Relaxed structures: NaNbWO6

Biaxial strain was applied to NaNbWO6 in the (001) plane. Positive strain is tensile. The atoms and the rest of the lattice relaxed, so that the only stress is the imposed one.

NaNbWO6 (P-421m), relaxed in PBEsol (GPAW):
{"group": "P-42_1m", "cell": {"a": 4.74, "c": 9.94}, "sites": [["Na", "2c", 0, 0.5, 0.5672], ["Nb", "2c", 0, 0.5, 0.9147], ["O", "4e", 0.1949, 0.3051, 0.3626], ["O", "4e", 0.1974, 0.3026, 0.0729], ["O", "4e", 0.216, 0.284, 0.792], ["W", "2c", 0, 0.5, 0.2455]]}

NaNbWO6 (P-421m), -1% biaxial strain in the (001) plane, relaxed in HSE06 (VASP):
{"group": "P-42_1m", "cell": {"a": 4.691, "c": 10.066}, "sites": [["Na", "2c", 0, 0.5, 0.5651], ["Nb", "2c", 0, 0.5, 0.9155], ["O", "4e", 0.1955, 0.3045, 0.3616], ["O", "4e", 0.1972, 0.3028, 0.0729], ["O", "4e", 0.2153, 0.2847, 0.7931], ["W", "2c", 0, 0.5, 0.2457]]}

NaNbWO6 (P-421m), -1% biaxial strain in the (001) plane, relaxed in PBEsol (GPAW):
{"group": "P-42_1m", "cell": {"a": 4.693, "c": 10.038}, "sites": [["Na", "2c", 0, 0.5, 0.5643], ["Nb", "2c", 0, 0.5, 0.9156], ["O", "4e", 0.1964, 0.3036, 0.3622], ["O", "4e", 0.1974, 0.3026, 0.073], ["O", "4e", 0.2157, 0.2843, 0.7923], ["W", "2c", 0, 0.5, 0.246]]}

NaNbWO6 (P-421m), -1% biaxial strain in the (001) plane, relaxed in r2SCAN (VASP):
{"group": "P-42_1m", "cell": {"a": 4.706, "c": 10.014}, "sites": [["Na", "2c", 0, 0.5, 0.5651], ["Nb", "2c", 0, 0.5, 0.9147], ["O", "4e", 0.1962, 0.3038, 0.3656], ["O", "4e", 0.1972, 0.3028, 0.0737], ["O", "4e", 0.2152, 0.2848, 0.79], ["W", "2c", 0, 0.5, 0.2484]]}

NaNbWO6 (P-421m), -0.5% biaxial strain in the (001) plane, relaxed in HSE06 (VASP):
{"group": "P-42_1m", "cell": {"a": 4.714, "c": 10.017}, "sites": [["Na", "2c", 0, 0.5, 0.5665], ["Nb", "2c", 0, 0.5, 0.9151], ["O", "4e", 0.1947, 0.3053, 0.3618], ["O", "4e", 0.1971, 0.3029, 0.0729], ["O", "4e", 0.2154, 0.2846, 0.7929], ["W", "2c", 0, 0.5, 0.2454]]}

NaNbWO6 (P-421m), -0.5% biaxial strain in the (001) plane, relaxed in PBEsol (GPAW):
{"group": "P-42_1m", "cell": {"a": 4.717, "c": 9.987}, "sites": [["Na", "2c", 0, 0.5, 0.5658], ["Nb", "2c", 0, 0.5, 0.9152], ["O", "4e", 0.1956, 0.3044, 0.3624], ["O", "4e", 0.1975, 0.3025, 0.073], ["O", "4e", 0.2159, 0.2841, 0.7921], ["W", "2c", 0, 0.5, 0.2458]]}

NaNbWO6 (P-421m), -0.5% biaxial strain in the (001) plane, relaxed in r2SCAN (VASP):
{"group": "P-42_1m", "cell": {"a": 4.729, "c": 9.958}, "sites": [["Na", "2c", 0, 0.5, 0.5675], ["Nb", "2c", 0, 0.5, 0.9143], ["O", "4e", 0.1954, 0.3046, 0.3661], ["O", "4e", 0.1972, 0.3028, 0.0738], ["O", "4e", 0.2153, 0.2847, 0.7897], ["W", "2c", 0, 0.5, 0.2484]]}

NaNbWO6 (P-421m), +0.5% biaxial strain in the (001) plane, relaxed in HSE06 (VASP):
{"group": "P-42_1m", "cell": {"a": 4.762, "c": 9.928}, "sites": [["Na", "2c", 0, 0.5, 0.569], ["Nb", "2c", 0, 0.5, 0.9142], ["O", "4e", 0.1933, 0.3067, 0.3619], ["O", "4e", 0.1968, 0.3032, 0.0728], ["O", "4e", 0.2155, 0.2845, 0.7927], ["W", "2c", 0, 0.5, 0.2449]]}

NaNbWO6 (P-421m), +0.5% biaxial strain in the (001) plane, relaxed in PBEsol (GPAW):
{"group": "P-42_1m", "cell": {"a": 4.764, "c": 9.895}, "sites": [["Na", "2c", 0, 0.5, 0.5684], ["Nb", "2c", 0, 0.5, 0.9143], ["O", "4e", 0.1942, 0.3058, 0.3627], ["O", "4e", 0.1974, 0.3026, 0.0728], ["O", "4e", 0.2162, 0.2838, 0.7919], ["W", "2c", 0, 0.5, 0.2453]]}

NaNbWO6 (P-421m), +0.5% biaxial strain in the (001) plane, relaxed in r2SCAN (VASP):
{"group": "P-42_1m", "cell": {"a": 4.777, "c": 9.871}, "sites": [["Na", "2c", 0, 0.5, 0.5694], ["Nb", "2c", 0, 0.5, 0.9134], ["O", "4e", 0.1941, 0.3059, 0.3662], ["O", "4e", 0.197, 0.303, 0.0737], ["O", "4e", 0.2156, 0.2844, 0.7895], ["W", "2c", 0, 0.5, 0.2479]]}

NaNbWO6 (P-421m), +1% biaxial strain in the (001) plane, relaxed in HSE06 (VASP):
{"group": "P-42_1m", "cell": {"a": 4.785, "c": 9.887}, "sites": [["Na", "2c", 0, 0.5, 0.5701], ["Nb", "2c", 0, 0.5, 0.9138], ["O", "4e", 0.1926, 0.3074, 0.3619], ["O", "4e", 0.1965, 0.3035, 0.0728], ["O", "4e", 0.2155, 0.2845, 0.7926], ["W", "2c", 0, 0.5, 0.2446]]}

NaNbWO6 (P-421m), +1% biaxial strain in the (001) plane, relaxed in PBEsol (GPAW):
{"group": "P-42_1m", "cell": {"a": 4.788, "c": 9.853}, "sites": [["Na", "2c", 0, 0.5, 0.5695], ["Nb", "2c", 0, 0.5, 0.9139], ["O", "4e", 0.1935, 0.3065, 0.3628], ["O", "4e", 0.1972, 0.3028, 0.0727], ["O", "4e", 0.2163, 0.2837, 0.7918], ["W", "2c", 0, 0.5, 0.245]]}

NaNbWO6 (P-421m), +1% biaxial strain in the (001) plane, relaxed in r2SCAN (VASP):
{"group": "P-42_1m", "cell": {"a": 4.801, "c": 9.832}, "sites": [["Na", "2c", 0, 0.5, 0.57], ["Nb", "2c", 0, 0.5, 0.913], ["O", "4e", 0.1935, 0.3065, 0.3661], ["O", "4e", 0.1968, 0.3032, 0.0736], ["O", "4e", 0.2157, 0.2843, 0.7894], ["W", "2c", 0, 0.5, 0.2475]]}

NaNbWO6 (P-421m), +1% biaxial strain in the (001) plane, other dimensions held, relaxed in HSE06 (VASP):
{"group": "P-42_1m", "cell": {"a": 4.785, "c": 9.971}, "sites": [["Na", "2c", 0, 0.5, 0.5697], ["Nb", "2c", 0, 0.5, 0.9144], ["O", "4e", 0.1926, 0.3074, 0.3599], ["O", "4e", 0.1966, 0.3034, 0.0723], ["O", "4e", 0.2158, 0.2842, 0.7942], ["W", "2c", 0, 0.5, 0.2433]]}

NaNbWO6 (P-421m), +1% biaxial strain in the (001) plane, other dimensions held, relaxed in PBEsol (GPAW):
{"group": "P-42_1m", "cell": {"a": 4.788, "c": 9.939}, "sites": [["Na", "2c", 0, 0.5, 0.5689], ["Nb", "2c", 0, 0.5, 0.9146], ["O", "4e", 0.1936, 0.3064, 0.3607], ["O", "4e", 0.1972, 0.3028, 0.0723], ["O", "4e", 0.2165, 0.2834, 0.7934], ["W", "2c", 0, 0.5, 0.2437]]}

NaNbWO6 (P-421m), +1% biaxial strain in the (001) plane, other dimensions held, relaxed in r2SCAN (VASP):
{"group": "P-42_1m", "cell": {"a": 4.801, "c": 9.911}, "sites": [["Na", "2c", 0, 0.5, 0.5696], ["Nb", "2c", 0, 0.5, 0.9136], ["O", "4e", 0.1935, 0.3065, 0.3642], ["O", "4e", 0.1968, 0.3032, 0.0732], ["O", "4e", 0.216, 0.284, 0.7909], ["W", "2c", 0, 0.5, 0.2463]]}
